Relaxed structures: HfNiSi

In HfNiSi, a fraction x of the Si atoms was replaced by Pb. Every composition used one cell of 12 atoms with 4 of these sites, and the atoms and the lattice relaxed.

Hf2Ni2PbSi (P-4m2), relaxed in PBEsol (VASP):
{"group": "P-4m2", "cell": {"a": 4.187, "c": 5.931}, "sites": [["Hf", "1a", 0, 0, 0], ["Hf", "1c", 0.5, 0.5, 0.5], ["Ni", "2g", 0, 0.5, 0.7707], ["Pb", "1d", 0, 0, 0.5], ["Si", "1b", 0.5, 0.5, 0]]}
